Computed properties of CdB4Ga (Pmmm)

CdB4Ga was derived from CdB4Si (Pmmm; itself made from AlB2 by substitution) by replacing Si by Ga.

The geometry is from r2SCAN (VASP, 520 eV cutoff) under symmetry constraints. Values from the machine-learned potential PET-MAD-S 1.6 follow a separate relaxation.

Computing times, on virtual CPUs of a shared Intel Xeon server
Method | k-points | One run
r2SCAN (VASP) | 11×9×7 | 3.4 min on 1 CPU
r2SCAN+rVV10 (VASP) | 11×9×7 | 3 min on 1 CPU
PET-MAD-S 1.6 | n/a | under 1 s on 1 CPU
One run is the wall time to compute the 6-atom cell from scratch, at fixed geometry with those k-points, plus any analysis of its bands, orbitals and charges, which differs between methods.

A machine-learned potential finds that this structure, once disturbed, distorts and gains at least 40 meV per atom. The density of states is a broadened average over interpolated bands, and can be 20% or more from the value at the Fermi level itself.

data_CdB4Ga
_symmetry_space_group_name_H-M 'Pmmm'
_symmetry_Int_Tables_number 47
_cell_length_a 3.109
_cell_length_b 3.713
_cell_length_c 5.405
_cell_angle_alpha 90
_cell_angle_beta 90
_cell_angle_gamma 90
loop_
_atom_site_label
_atom_site_fract_x
_atom_site_fract_y
_atom_site_fract_z
B1 0.5 0.5 0.1692
B2 0 0.5 0.337
Ga1 0.5 0 0.5
Cd1 0 0 0

Property | Method and value
Formation energy (eV/atom) | r2SCAN gives 0.494, PET-MAD-S 1.6 gives 0.430
Volume per atom (Å³) | r2SCAN gives 10.40, PET-MAD-S 1.6 gives 10.51
Density of states at E_F (states/eV per atom) | r2SCAN gives 0.23

It has no band gap in r2SCAN.

At 0 K, PET-MAD-S 1.6 finds it unstable, with imaginary vibration at the zone centre (down to 51i cm⁻¹). In r2SCAN it is unstable against its elements.